Computed properties of Sc2ZrGa (Pmm2)

Sc2ZrGa was modelled from Sc2ZrIn (Pmm2) by replacing In by Ga.

Method
Our DFT code relaxed the cell in r2SCAN, with our DFT code's soft PAW datasets, plane waves to 500 eV, Gaussian smearing of 0.1 eV. A copy was also relaxed with PBEsol (our DFT code).

Computing times, on virtual CPUs of a shared AMD EPYC server
Method | k-points | One run
r2SCAN (our DFT code) | 12×9×6 | 78 s on 1 CPU
PBEsol (our DFT code) | 12×9×6 | 41 s on 1 CPU
OFR2 (VASP) | 12×9×6 | not given
HSE06 (our DFT code) | 10×7×5 | 98 s on 2 CPUs
HISS (our DFT code) | 10×7×5 | 1.7 min on 2 CPUs
One run is the wall time to compute the 4-atom cell from scratch, at fixed geometry with those k-points, plus any analysis of its bands, orbitals and charges, which differs between methods.

The plasma energy is the unscreened one, from the bands' slopes on the Fermi surface, which was sampled on a fine grid of its own, and not on the k-mesh. It is not the plasmon's energy, which is shifted by transitions between bands. Among metals that have been measured, Drude fits to optical data mostly come within 10% of such values for simple and noble metals. They are up to about 40% lower for transition metals and their compounds, and lower still for strongly correlated ones. The mean over directions is a root mean square. The product ρλ of resistivity and mean free path follows from the Fermi surface alone, which was sampled on a fine grid of its own, and not on the k-mesh. It assumes one mean free path λ for all electrons, and gives neither ρ nor λ by itself. The smaller it is, the less resistivity a thin film's or wire's surfaces add. As a guide to real films it is rough: among metals that have been measured, fits to resistivity against thickness match it for some, and are larger for most, at times tenfold. The mean over directions is a harmonic one.

Structure
data_Sc2ZrGa
_symmetry_space_group_name_H-M 'Pmm2'
_symmetry_Int_Tables_number 25
_cell_length_a 3.348
_cell_length_b 4.147
_cell_length_c 6.121
_cell_angle_alpha 90
_cell_angle_beta 90
_cell_angle_gamma 90
loop_
_atom_site_label
_atom_site_fract_x
_atom_site_fract_y
_atom_site_fract_z
Sc1 0 0 0.988
Sc2 0.5 0.5 0.2576
Zr1 0 0 0.5062
Ga1 0.5 0.5 0.7469

Properties
Method | Formation energy (eV/atom) | Volume per atom (Å³) | Drude plasma energy (mean over directions), in eV | Resistivity times mean free path, ρλ (mean over directions), in 10⁻¹⁶ Ω m²
r2SCAN | −0.282 | 21.25 | 3.16 | 17.8
PBEsol | −0.273 | 20.47 | 3.13 | 16.1

It has no band gap in r2SCAN, and the states at the Fermi level are mainly Sc d and Zr d. It has none in HSE06 or HISS either.